Relaxed structures: Ti2HfCN2

In Ti2HfCN2, every Ti atom was replaced by Zr or Nb. Each began in the structure of Ti2HfCN2, and the atoms and the lattice relaxed within its symmetry.

Ti2HfCN2 (I4/mmm), relaxed in LDA (Quantum ESPRESSO):
{"group": "I4/mmm", "cell": {"a": 3.079, "c": 12.835}, "sites": [["C", "2b", 0, 0, 0.5], ["Hf", "2a", 0, 0, 0], ["N", "4e", 0, 0, 0.171], ["Ti", "4e", 0, 0, 0.331]]}

Ti2HfCN2 (I4/mmm), relaxed in vdW-DF-cx (SIESTA):
{"group": "I4/mmm", "cell": {"a": 3.116, "c": 12.995}, "sites": [["C", "2b", 0, 0, 0.5], ["Hf", "2a", 0, 0, 0], ["N", "4e", 0, 0, 0.1711], ["Ti", "4e", 0, 0, 0.3312]]}

Zr2HfCN2 (I4/mmm), relaxed in LDA (Quantum ESPRESSO):
{"group": "I4/mmm", "cell": {"a": 3.211, "c": 13.657}, "sites": [["C", "2b", 0, 0, 0.5], ["Hf", "2a", 0, 0, 0], ["N", "4e", 0, 0, 0.1662], ["Zr", "4e", 0, 0, 0.3347]]}

Zr2HfCN2 (I4/mmm), relaxed in vdW-DF-cx (SIESTA):
{"group": "I4/mmm", "cell": {"a": 3.244, "c": 13.797}, "sites": [["C", "2b", 0, 0, 0.5], ["Hf", "2a", 0, 0, 0], ["N", "4e", 0, 0, 0.1665], ["Zr", "4e", 0, 0, 0.335]]}

Nb2HfCN2 (I4/mmm), relaxed in PBEsol (VASP):
{"group": "I4/mmm", "cell": {"a": 3.152, "c": 13.281}, "sites": [["C", "2b", 0, 0, 0.5], ["Hf", "2a", 0, 0, 0], ["N", "4e", 0, 0, 0.1666], ["Nb", "4e", 0, 0, 0.334]]}

Nb2HfCN2 (I4/mmm), relaxed in LDA (Quantum ESPRESSO):
{"group": "I4/mmm", "cell": {"a": 3.134, "c": 13.218}, "sites": [["C", "2b", 0, 0, 0.5], ["Hf", "2a", 0, 0, 0], ["N", "4e", 0, 0, 0.1667], ["Nb", "4e", 0, 0, 0.334]]}

Zr2HfCN2 (I4/mmm), held on the lattice of Ti2HfCN2, relaxed in LDA (Quantum ESPRESSO):
{"group": "I4/mmm", "cell": {"a": 3.079, "c": 12.835}, "sites": [["C", "2b", 0, 0, 0.5], ["Hf", "2a", 0, 0, 0], ["N", "4e", 0, 0, 0.1659], ["Zr", "4e", 0, 0, 0.3335]]}
